Relaxed structures: PtPdSi2

Films of PtPdSi2 with (010) faces were cut to different thicknesses. Each has the bulk's composition, and bare surfaces. Indices refer to the conventional cell of the ordered crystal (P21/m). The in-plane lattice was held at the bulk's, and all atoms relaxed.

PtPdSi2 (P21/m), relaxed in LDA (VASP):
{"group": "P2_1/m", "cell": {"a": 5.521, "b": 3.553, "c": 5.937, "beta": 90.12}, "sites": [["Pd", "2e", 0.4976, 0.75, 0.3113], ["Pt", "2e", 0.0024, 0.25, 0.8067], ["Si", "2e", 0.1776, 0.25, 0.4177], ["Si", "2e", 0.3206, 0.75, 0.9184]]}

The (010) surface of PtPdSi2 (P21/m), 3.6 Å film, relaxed in LDA (VASP):
8
Lattice="5.9369 0 0 -0.0111 5.5205 0 0 0 14.7763" pbc="T T F"
Si 2.965 1.355 6.092
Si -0.007 4.166 6.092
Pt 1.484 0 7.391
Pt 4.453 0 7.385
Pd 1.479 2.76 7.387
Pd 4.447 2.76 7.389
Si 5.933 1.355 8.685
Si 2.961 4.166 8.684

The (010) surface of PtPdSi2 (P21/m), 5.3 Å film, relaxed in LDA (VASP):
12
Lattice="5.9369 0 0 -0.0111 5.5205 0 0 0 16.5525" pbc="T T F"
Si 2.596 0.973 6.563
Si 0.356 3.749 6.603
Pt 4.768 0.052 6.678
Pd 4.1 2.806 6.671
Si 5.47 1.724 8.276
Pd 1.8 2.732 8.276
Si 3.426 4.483 8.276
Pt 1.193 5.5 8.276
Pt 4.768 0.052 9.875
Pd 4.1 2.806 9.882
Si 0.356 3.749 9.949
Si 2.596 0.973 9.989

The (010) surface of PtPdSi2 (P21/m), 7.1 Å film, relaxed in LDA (VASP):
16
Lattice="5.9369 0 0 -0.0111 5.5205 0 0 0 18.3288" pbc="T T F"
Si 2.572 0.961 6.521
Si 0.353 3.716 6.572
Pt 4.747 0.041 6.672
Pd 4.071 2.805 6.7
Si 5.46 1.714 8.245
Pt 1.172 5.497 8.223
Pd 1.794 2.744 8.329
Si 3.434 4.517 8.302
Si 2.492 1.003 10.027
Pd 4.132 2.777 10
Pt 4.754 0.023 10.106
Si 0.466 3.806 10.084
Pd 1.855 2.716 11.629
Pt 1.179 5.48 11.656
Si 5.573 1.805 11.757
Si 3.354 4.56 11.808
